Relaxed structures: PbSiC2

The amount of Ga in PbSiC2 was varied, by putting it in place of one Pb atom (site 2 of 4) in cells of 48 and 16 atoms. In each cell the atoms and the lattice relaxed.

PbSiC2 (P3m1), relaxed in PBE (VASP):
{"group": "P3m1", "cell": {"a": 3.417, "c": 22.765}, "sites": [["C", "1a", 0, 0, 0.0071], ["C", "1a", 0, 0, 0.2568], ["C", "1a", 0, 0, 0.5066], ["C", "1a", 0, 0, 0.7555], ["C", "1b", "1/3", "2/3", 0.112], ["C", "1b", "1/3", "2/3", 0.6476], ["C", "1c", "2/3", "1/3", 0.3615], ["C", "1c", "2/3", "1/3", 0.8626], ["Pb", "1a", 0, 0, 0.6052], ["Pb", "1b", "1/3", "2/3", 0.2145], ["Pb", "1c", "2/3", "1/3", 0.4644], ["Pb", "1c", "2/3", "1/3", 0.9649], ["Si", "1a", 0, 0, 0.0882], ["Si", "1a", 0, 0, 0.3378], ["Si", "1a", 0, 0, 0.8385], ["Si", "1b", "1/3", "2/3", 0.729]]}

Ga substituting for Pb (site 2 of 4) in PbSiC2 (P3m1), 8.33% Ga, spin-polarized, relaxed in PBE (VASP):
{"group": "P31m", "cell": {"a": 5.872, "c": 22.662}, "sites": [["C", "1a", 0, 0, 0.3696], ["C", "1a", 0, 0, 0.8619], ["C", "2b", "1/3", "2/3", 0.363], ["C", "2b", "1/3", "2/3", 0.8619], ["C", "3c", 0, 0.3064, 0.5027], ["C", "3c", 0, 0.3316, 0.2594], ["C", "3c", 0, 0.3332, 0.7542], ["C", "3c", 0, 0.3333, 0.0077], ["C", "3c", 0, 0.6654, 0.6457], ["C", "3c", 0, 0.6665, 0.1131], ["Ga", "1a", 0, 0, 0.4645], ["Pb", "1a", 0, 0, 0.9646], ["Pb", "2b", "1/3", "2/3", 0.4645], ["Pb", "2b", "1/3", "2/3", 0.9646], ["Pb", "3c", 0, 0.3314, 0.6013], ["Pb", "3c", 0, 0.6658, 0.2161], ["Si", "3c", 0, 0.329, 0.3415], ["Si", "3c", 0, 0.3332, 0.8376], ["Si", "3c", 0, 0.3334, 0.0891], ["Si", "3c", 0, 0.666, 0.7274]]}

Ga substituting for Pb (site 2 of 4) in PbSiC2 (P3m1), 25% Ga, relaxed in PBE (VASP) (doubtful):
16
Lattice="3.3425 0 0 -1.6713 2.8947 0 0 0 22.4981" pbc="T T T"
C 0 0 0.203
Si 0 0 2.05
C 0 1.93 2.593
Pb 0 1.93 4.936
C 0 0 5.955
Si 0 0 7.843
C 1.671 0.965 8.358
Ga 1.671 0.965 10.43
C 0 0 11.129
Pb 0 0 13.36
C 0 1.93 14.455
Si 0 1.93 16.303
C 0 0 16.92
Si 0 0 18.809
C 1.671 0.965 19.369
Pb 1.671 0.965 21.691
